Computed properties of NaAc2FeS6 (Fm-3m)

NaAc2FeS6 was derived from NaAc2FeO6 (Fm-3m) by replacing O by S.

Structure relaxed by r2SCAN in our DFT code. Also run on that structure: the hybrid HSE06 (our DFT code). Relaxed separately: PBEsol (our DFT code).

Computing times, on virtual CPUs of a shared AMD EPYC server
Method | k-points | One run
r2SCAN (our DFT code) | 7×7×7 | 80 s on 1 CPU
r2SCAN (VASP) | 7×7×7 | not given
PBEsol (our DFT code) | 7×7×7 | 63 s on 1 CPU
r2SCAN+rVV10 (our DFT code) | 7×7×7 | 29 s on 2 CPUs
HISS (our DFT code) | 4×4×4 | 59 s on 6 CPUs
HSE06 (our DFT code) | 7×7×7 | 85 s on 16 CPUs
One run is the wall time to compute the 10-atom cell from scratch, at fixed geometry with those k-points, plus any analysis of its bands, orbitals and charges, which differs between methods.

A machine-learned potential finds that this structure, once disturbed, distorts and gains at least 114 meV per atom. r2SCAN tends to overstate a metal's moments. The formation energy's elemental references include the S8 molecule. HSE06 tends to make a metal's bands too wide and its moments too large, so a GGA is often nearer to measurement. The density of states is a broadened average over interpolated bands, and can be 20% or more from the value at the Fermi level itself. Bulk NaAc2FeS6 was computed with parallel spins. At its relaxed geometry under PBEsol, the lower of two antiparallel starts ends within 15 meV per magnetic atom, so the true order is left open. That test may not hold for r2SCAN, which finds much larger moments.

{"space_group": "Fm-3m (No. 225)", "abc_angstrom": [9.538, 9.538, 9.538], "angles": [90, 90, 90], "sites": [["S", "24e", 0, 0, 0.2635], ["Na", "4a", 0, 0, 0], ["Fe", "4b", 0, 0, 0.5], ["Ac", "8c", 0.25, 0.25, 0.25]]}

At 0 K, PBEsol finds it unstable, with imaginary vibration at the zone centre (down to 111i cm⁻¹).

Property | r2SCAN | HSE06 | PBEsol
Formation energy (eV/atom) | −1.407 | n/a | −1.224
Spin moment per atom (μB) | 0.30 | 0.30 | 0.27
Volume per atom (Å³) | 21.69 | n/a | 20.59
Bulk modulus (GPa) | n/a | n/a | 74
Density of states at E_F (states/eV per atom) | 0.32 | 0.13 | 0.66
Shear modulus (GPa) | n/a | n/a | 10

It has no band gap in r2SCAN, and the states at the Fermi level are mainly S p and Fe d. It has none in HSE06 either.